Magnetic moments of K4NaCrO4 (Pmmn)

The starting structure is that of Na5InO4 (Pmmn), with In replaced by Cr, and the Na on one of its sites replaced by K.

VASP relaxed the atoms and the lattice in PBE+U, with PBE PAW potentials (O, Na_pv, K_sv, Cr_pv), a 520 eV cutoff, Gaussian smearing of 0.05 eV, U = 3.7 eV on Cr d and 3×3×4 k-points along the computed cell's own vectors. r2SCAN was run once at that geometry, with no U, from the same starting spins. Its potential for Cr has the 3p shell in the core. The spins are collinear and spin–orbit coupling is left out, so no moment has an orbital part. An atom's moment is the part within a sphere round it, so the atoms' moments needn't add up to the cell's. In a test, such moments on V to Ni lay typically 0.2 to 0.4 μB from measured ordered moments. In a test, a search of spin orders like the one below ended with antiparallel spins for three in four known antiferromagnets, and with parallel ones for seven in eight ferromagnets.

Computing times, on virtual CPUs of a shared server
Method | k-points | Work | Runs | Total CPU time
PBE+U (VASP) | 3×3×4 | 1 cell of 20 atoms, relaxed | 9 | 2.5 h
r2SCAN (VASP) | 3×3×4 | 1 cell of 20 atoms, fixed geometry | 1 | 42 min
A total includes any relaxation, mostly from another method's geometry, and further runs for band edges, spin states, other properties or references, whose cells and meshes can differ.

A machine-learned potential finds that the relaxed structure, once disturbed, distorts and gains about 14 meV per atom or more. The PBE+U formation energy is against the pure elements, each relaxed by the same method but with no U on Cr. It includes the fitted corrections of Wang et al. (2021) that the Materials Project uses: −0.687 eV for each O and −1.999 eV for each Cr. In a test on known compounds, such values lay typically 0.05 eV per atom from measured enthalpies, and over 0.18 in one case of ten. It doesn't show whether the crystal is stable against other compounds.

The crystal is orthorhombic (Pmmn). Its 20-atom cell in fractional coordinates:
a, b, c = 7.899, 8.271, 6.066 Å; α, β, γ = 90°, 90°, 90°
O 0 0.2023 0.0434
O 0 0.7977 0.0434
O 0.772 0 0.3458
O 0.228 0 0.3458
O 0.272 0.5 0.6542
O 0.728 0.5 0.6542
O 0.5 0.2977 0.9566
O 0.5 0.7023 0.9566
Na 0 0.5 0.8149
Na 0.5 0 0.1851
K 0.7381 0.6874 0.2584
K 0.2381 0.8126 0.7416
K 0.2619 0.6874 0.2584
K 0.7381 0.3126 0.2584
K 0.7619 0.8126 0.7416
K 0.2381 0.1874 0.7416
K 0.7619 0.1874 0.7416
K 0.2619 0.3126 0.2584
Cr 0 0 0.2002
Cr 0.5 0.5 0.7998

Spin moments in μB, in the same order of atoms:
PBE+U: −0.01 −0.01 0.00 0.00 0.00 0.00 −0.01 −0.01 0.01 0.01 0.00 0.00 0.00 0.00 0.00 0.00 0.00 0.00 2.85 2.85
r2SCAN: 0.01 0.01 0.02 0.02 0.02 0.02 0.01 0.01 0.01 0.01 0.00 0.00 0.00 0.00 0.00 0.00 0.00 0.00 2.73 2.73

Property | Method and value
Net spin moment of the 20-atom cell | PBE+U gives 6.00 μB, r2SCAN gives 6.00 μB
Formation energy | PBE+U gives −1.569 eV/atom
Volume | PBE+U gives 19.81 Å³ per atom

In PBE+U the state given has parallel spins, and a gap at the computed k-points. Its spins started with sizes of 4 μB on Cr. The crystal was first relaxed from a start with parallel spins, and one other pattern of signs was then tried at that geometry. The first state is the one given. The other had antiparallel spins that cancel, and lay 2 meV per atom of Cr above it. So small a difference leaves the true order open. The relaxation kept the symmetry of the atoms and their starting spins. Any distortions of under 0.02 Å were then averaged out.